Relaxed structures: WMo3N4

In WMo3N4, one N atom in 16 (next to 3 Mo and 3 W) was replaced by B or C. All runs used one cell of 32 atoms, in which the atoms and the lattice relaxed.

B substituting for N (next to 3 Mo and 3 W) in WMo3N4 (P-3m1), 1 in 16, relaxed in PBEsol (VASP):
{"group": "P3m1", "cell": {"a": 5.684, "c": 11.364}, "sites": [["B", "1a", 0, 0, 0.3715], ["Mo", "1c", "2/3", "1/3", 0.0003], ["Mo", "1c", "2/3", "1/3", 0.2496], ["Mo", "1c", "2/3", "1/3", 0.7511], ["Mo", "3d", 0.1666, 0.3332, 0.9999], ["Mo", "3d", 0.1667, 0.3334, 0.7516], ["Mo", "3d", 0.1678, 0.3356, 0.2482], ["N", "1a", 0, 0, 0.1291], ["N", "1b", "1/3", "2/3", 0.634], ["N", "1b", "1/3", "2/3", 0.8727], ["N", "3d", 0.0016, 0.5008, 0.3708], ["N", "3d", 0.3329, 0.1665, 0.628], ["N", "3d", 0.3334, 0.1667, 0.8712], ["N", "3d", 0.5021, 0.0041, 0.1276], ["W", "1c", "2/3", "1/3", 0.5003], ["W", "3d", 0.1676, 0.3351, 0.4999]]}

C substituting for N (next to 3 Mo and 3 W) in WMo3N4 (P-3m1), 1 in 16, relaxed in PBEsol (VASP):
{"group": "P3m1", "cell": {"a": 5.673, "c": 11.357}, "sites": [["C", "1a", 0, 0, 0.3709], ["Mo", "1c", "2/3", "1/3", 0.0004], ["Mo", "1c", "2/3", "1/3", 0.2493], ["Mo", "1c", "2/3", "1/3", 0.7514], ["Mo", "3d", 0.1665, 0.3329, 0.2489], ["Mo", "3d", 0.1666, 0.3332, 0.9999], ["Mo", "3d", 0.1668, 0.3336, 0.7512], ["N", "1a", 0, 0, 0.1287], ["N", "1b", "1/3", "2/3", 0.6314], ["N", "1b", "1/3", "2/3", 0.8721], ["N", "3d", 0.0006, 0.5003, 0.3712], ["N", "3d", 0.3333, 0.1666, 0.6286], ["N", "3d", 0.3334, 0.1667, 0.8713], ["N", "3d", 0.501, 0.002, 0.1284], ["W", "1c", "2/3", "1/3", 0.5003], ["W", "3d", 0.1652, 0.3305, 0.4989]]}
